Relaxed structures: ScTaO4

Sheets with different numbers of (100) layers were taken from layered ScTaO4, stacked as in the bulk. Indices refer to the conventional cell of the ordered crystal (P2/m). On the hexagonal axes of the simpler crystal in which Sc and Ta aren't told apart, (100) is of the type {0001}. Each sheet stands free in vacuum, and its atoms and in-plane lattice relaxed.

ScTaO4 (P2/m), relaxed in rVV10 (VASP):
{"group": "P2/m", "cell": {"a": 4.559, "b": 3.172, "c": 5.554, "beta": 90.7}, "sites": [["O", "2m", 0.2218, 0, 0.6507], ["O", "2n", 0.2059, 0.5, 0.1864], ["Sc", "1a", 0, 0, 0], ["Ta", "1f", 0, 0.5, 0.5]]}

A sheet of ScTaO4 (P2/m), 1 layer, relaxed in r2SCAN+D3(BJ) (VASP):
6
Lattice="5.4993 0 0 0 3.1336 0 0 0 15.0191" pbc="T T F"
O 1.942 0 6.505
O 4.479 1.567 6.586
Sc 0 0 7.51
Ta 2.75 1.567 7.51
O 1.02 1.567 8.433
O 3.557 0 8.514

A sheet of ScTaO4 (P2/m), 1 layer, relaxed in rVV10 (VASP):
6
Lattice="5.5576 0 0 0 3.1704 0 0 0 15.0191" pbc="T T F"
O 1.958 0 6.492
O 4.532 1.585 6.576
Sc 0 0 7.51
Ta 2.779 1.585 7.51
O 1.026 1.585 8.443
O 3.599 0 8.528

A sheet of ScTaO4 (P2/m), 2 layers, relaxed in r2SCAN+D3(BJ) (VASP):
12
Lattice="5.4951 0 0 0 3.1331 0 0 0 19.5932" pbc="T T F"
O 1.949 0 6.478
O 4.489 1.567 6.557
Sc 0.011 0 7.487
Ta 2.76 1.567 7.479
O 1.033 1.567 8.412
O 3.567 0 8.479
O 1.895 0 11.114
O 4.43 1.567 11.181
Sc 5.451 0 12.106
Ta 2.703 1.567 12.114
O 0.973 1.567 13.036
O 3.514 0 13.115

A sheet of ScTaO4 (P2/m), 2 layers, relaxed in rVV10 (VASP):
12
Lattice="5.5551 0 0 0 3.171 0 0 0 19.5932" pbc="T T F"
O 1.967 0 6.476
O 4.546 1.586 6.561
Sc 0.012 0 7.501
Ta 2.791 1.586 7.49
O 1.04 1.586 8.435
O 3.612 0 8.506
O 1.91 0 11.087
O 4.482 1.586 11.158
Sc 5.51 0 12.092
Ta 2.731 1.586 12.103
O 0.976 1.586 13.032
O 3.555 0 13.117

A sheet of ScTaO4 (P2/m), 3 layers, relaxed in r2SCAN+D3(BJ) (VASP):
18
Lattice="5.4947 0 0 0 3.1329 0 0 0 24.1672" pbc="T T F"
O 1.947 0 6.466
O 4.491 1.566 6.549
Sc 0.01 0 7.483
Ta 2.759 1.566 7.466
O 1.034 1.566 8.403
O 3.565 0 8.468
O 1.903 0 11.086
O 4.443 1.566 11.154
Sc 5.462 0 12.084
Ta 2.715 1.566 12.084
O 0.986 1.566 13.013
O 3.526 0 13.081
O 1.864 0 15.699
O 4.395 1.566 15.764
Sc 5.419 0 16.685
Ta 2.67 1.566 16.702
O 0.939 1.566 17.618
O 3.482 0 17.701

A sheet of ScTaO4 (P2/m), 3 layers, relaxed in rVV10 (VASP):
18
Lattice="5.5547 0 0 0 3.1712 0 0 0 24.1672" pbc="T T F"
O 1.967 0 6.477
O 4.548 1.586 6.564
Sc 0.013 0 7.506
Ta 2.792 1.586 7.49
O 1.042 1.586 8.437
O 3.612 0 8.507
O 1.92 0 11.072
O 4.498 1.586 11.144
Sc 5.522 0 12.084
Ta 2.744 1.586 12.084
O 0.991 1.586 13.023
O 3.569 0 13.095
O 1.876 0 15.66
O 4.446 1.586 15.73
Sc 5.476 0 16.661
Ta 2.697 1.586 16.677
O 0.941 1.586 17.603
O 3.521 0 17.69
